Relaxed structures from a DFT study of 2H-WS2 (P63/mmc) with As on 1.56% of the S sites (5.7×10²⁰ cm⁻³); bulk layered crystal, periodic array of neutral dopants, at the undoped r2SCAN+rVV10 lattice

They can include metastable forms, forms that only their symmetry keeps from distorting, and reference structures, such as a clean host or a free molecule. Many lattices were held, and may come from another functional.

A doped cell (1 As, 63 S and 32 W atoms), relaxed in r2SCAN+rVV10 on the undoped crystal's lattice:
96
Lattice="0 0 12.4942 6.341 10.9829 0 -6.341 10.9829 0" pbc="T T T"
S 0 3.661 1.558
S -1.585 6.406 1.557
S 1.585 6.406 1.557
S -3.17 9.153 1.557
S 0 9.152 1.558
S 3.17 9.153 1.557
S -4.756 11.898 1.557
S -1.585 11.898 1.558
S 1.585 11.898 1.558
S 4.756 11.898 1.557
S -3.171 14.644 1.557
S 0 14.644 1.557
S 3.171 14.644 1.557
S -1.585 17.39 1.555
S 1.585 17.39 1.555
S 0 20.135 1.555
W 0 1.83 3.123
W -1.585 4.576 3.123
W 1.585 4.576 3.123
W -3.171 7.322 3.121
W 0 7.321 3.123
W 3.171 7.322 3.121
W -4.756 10.068 3.121
W -1.585 10.068 3.123
W 1.585 10.068 3.123
W 4.756 10.068 3.121
W -3.171 12.814 3.123
W 0 12.814 3.123
W 3.171 12.814 3.123
W -1.585 15.559 3.121
W 1.585 15.559 3.121
W 0 18.305 3.122
S 0 3.661 4.689
S -1.586 6.407 4.688
S 1.586 6.407 4.688
S -3.171 9.152 4.687
S 0 9.152 4.688
S 3.171 9.152 4.687
S -4.756 11.898 4.688
S -1.585 11.898 4.688
S 1.585 11.898 4.688
S 4.756 11.898 4.688
S -3.17 14.644 4.688
S 0 14.645 4.687
S 3.17 14.644 4.688
S -1.585 17.389 4.686
S 1.585 17.389 4.686
S 0 20.135 4.686
As 0 18.305 7.613
S 0 1.83 7.813
S -1.586 4.577 7.813
S 1.586 4.577 7.813
S -3.167 7.321 7.809
S 0 7.322 7.809
S 3.167 7.321 7.809
S -4.754 10.071 7.809
S -1.583 10.069 7.806
S 1.583 10.069 7.806
S 4.754 10.071 7.809
S -3.17 12.813 7.809
S 0 12.81 7.806
S 3.17 12.813 7.809
S -1.587 15.557 7.809
S 1.587 15.557 7.809
W 0 3.661 9.375
W -1.583 6.409 9.376
W 1.583 6.409 9.376
W -3.164 9.156 9.369
W 0 9.154 9.371
W 3.164 9.156 9.369
W -4.753 11.899 9.376
W -1.584 11.897 9.371
W 1.584 11.897 9.371
W 4.753 11.899 9.376
W -3.17 14.641 9.376
W 0 14.637 9.369
W 3.17 14.641 9.376
W -1.591 17.386 9.367
W 1.591 17.386 9.367
W 0 20.142 9.367
S 0 1.83 10.938
S -1.586 4.576 10.938
S 1.586 4.576 10.938
S -3.166 7.33 10.934
S 0 7.326 10.937
S 3.166 7.33 10.934
S -4.747 10.067 10.934
S -1.583 10.069 10.935
S 1.583 10.069 10.935
S 4.747 10.067 10.934
S -3.167 12.811 10.937
S 0 12.811 10.935
S 3.167 12.811 10.937
S -1.581 15.551 10.934
S 1.581 15.551 10.934
S 0 18.305 10.912
